Relaxed structures: WRu

In WRu, every Ru atom was replaced by Mo, Rh or Ir. Each began in the structure of WRu, and the atoms and the lattice relaxed within its symmetry.

WMo (started in Pm-3m), relaxed in RPBE (SIESTA):
{"group": "P4/mmm", "cell": {"a": 3.186, "c": 3.193}, "sites": [["Mo", "1d", 0.5, 0.5, 0.5], ["W", "1a", 0, 0, 0]]}

WRh (P4/mmm), relaxed in r2SCAN (VASP):
{"group": "P4/mmm", "cell": {"a": 2.729, "c": 3.908}, "sites": [["Rh", "1d", 0.5, 0.5, 0.5], ["W", "1a", 0, 0, 0]]}

WRh (P4/mmm), relaxed in RPBE (SIESTA):
{"group": "P4/mmm", "cell": {"a": 2.768, "c": 3.953}, "sites": [["Rh", "1d", 0.5, 0.5, 0.5], ["W", "1a", 0, 0, 0]]}

WIr (P4/mmm), relaxed in RPBE (SIESTA):
{"group": "P4/mmm", "cell": {"a": 2.786, "c": 3.945}, "sites": [["Ir", "1d", 0.5, 0.5, 0.5], ["W", "1a", 0, 0, 0]]}

WMo (P4/mmm), held on the lattice of WRu, relaxed in PBE (VASP):
{"group": "P4/mmm", "cell": {"a": 2.798, "c": 3.834}, "sites": [["Mo", "1d", 0.5, 0.5, 0.5], ["W", "1a", 0, 0, 0]]}

WMo (P4/mmm), held on the lattice of WRu, relaxed in RPBE (SIESTA):
{"group": "P4/mmm", "cell": {"a": 2.815, "c": 3.85}, "sites": [["Mo", "1d", 0.5, 0.5, 0.5], ["W", "1a", 0, 0, 0]]}
